Crystal record: ScInGaN3 (P21/m)

The starting structure is that of ScN (Fm-3m), with 1/3 of the Sc replaced by Ga and 1/3 of the Sc replaced by In in one ordered arrangement.

Method
We optimised the atoms and lattice with plane-wave PBE in VASP, keeping the symmetry. For comparison we relaxed it with the machine-learned potential PET-OMAD-S.

Computing times, on virtual CPUs of a shared server
Method | k-points | One run
PBE (VASP) | 5×8×3 | 6 min on 1 CPU
PET-OMAD-S | n/a | under 1 s on 1 CPU
One run is the wall time to compute the 12-atom cell from scratch, at fixed geometry with those k-points, plus any analysis of its bands, orbitals and charges, which differs between methods.

In PBE, the valence edge lies off the points of symmetry and was only roughly located, which at times puts the hole mass 10% or more off.

Structure
The crystal is monoclinic (P21/m). Its primitive cell in POSCAR format:
ScInGaN3
1.0
5.57 0 -0.0019
0 3.2028 0
-0.0028 0 7.7178
N Sc Ga In
6 2 2 2
Direct
0.2273 0.75 0.5075
0.7727 0.25 0.4925
0.5935 0.75 0.1618
0.4065 0.25 0.8382
0.0744 0.25 0.1676
0.9256 0.75 0.8324
0.7534 0.25 0.0029
0.2466 0.75 0.9971
0.0802 0.25 0.6674
0.9198 0.75 0.3326
0.5851 0.75 0.6682
0.4149 0.25 0.3318

Sc has 6 N at 2.19 to 2.31 Å; In has 6 N at 2.28 to 2.35 Å; Ga has 6 N at 2.18 to 2.24 Å.

Stability
At 0 K, PBE finds no imaginary vibration at the zone centre.

Properties
Band gap (eV): PBE gives 1.44
Formation energy (eV/atom): PBE gives −0.484, PET-OMAD-S gives −0.658
Volume per atom (Å³): PBE gives 11.47, PET-OMAD-S gives 11.06
Bulk modulus (GPa): PBE gives 182, PET-OMAD-S gives 196
Harmonic-mean electron mass (m_e): PBE gives 0.169
Harmonic-mean hole mass (m_e): PBE gives 0.63
Shear modulus (GPa): PBE gives 95, PET-OMAD-S gives 101

In PBE the valence edge is mainly N p.